Computed properties of Mg3SnSi2N6 (P31m)

This crystal was derived from MgGeN2 (P3m1; itself made from AlN by substitution) by replacing Ge by Sn, then replacing 66.7% of the Sn by Si in an ordered pattern.

How was it computed?
Structure relaxed by PBE in the program VASP. Relaxed separately: the machine-learned potential PET-OMat-S+D3(BJ).

Computing times, on virtual CPUs of a shared server
Method | k-points | One run
PBE (VASP) | 5×5×5 | 95 s on 1 CPU
PET-OMat-S+D3(BJ) | n/a | under 1 s on 1 CPU
One run is the wall time to compute the 12-atom cell from scratch, at fixed geometry with those k-points, plus any analysis of its bands, orbitals and charges, which differs between methods.

Where are the atoms?
data_Mg3SnSi2N6
_symmetry_space_group_name_H-M 'P31m'
_symmetry_Int_Tables_number 157
_cell_length_a 5.562
_cell_length_b 5.562
_cell_length_c 5.37
_cell_angle_alpha 90
_cell_angle_beta 90
_cell_angle_gamma 120
loop_
_atom_site_label
_atom_site_fract_x
_atom_site_fract_y
_atom_site_fract_z
N1 0 0.3805 0.8917
N2 0.3333 0.6667 0.33
N3 0 0 0.4051
Mg1 0 0.3505 0.4887
Si1 0.3333 0.6667 0.0213
Sn1 0 0 0.0315

What is known of its stability?
At 0 K, PBE finds no imaginary vibration at the zone centre. Its PBE energy of mixing from MgSnN2 and MgSiN2 in the P3m1 structure is −41 meV/atom.

What does the calculation predict?
Band gap (eV): PBE gives 0.40
Formation energy (eV/atom): PBE gives −0.676, PET-OMat-S+D3(BJ) gives −0.848
Volume per atom (Å³): PBE gives 11.99, PET-OMat-S+D3(BJ) gives 11.70
Bulk modulus (GPa): PBE gives 139, PET-OMat-S+D3(BJ) gives 146
Harmonic-mean electron mass (m_e): PBE gives 0.207
Shear modulus (GPa): PBE gives 76, PET-OMat-S+D3(BJ) gives 74

In PBE the gap is nearly direct in this ordered cell; the valence edge is mainly N p.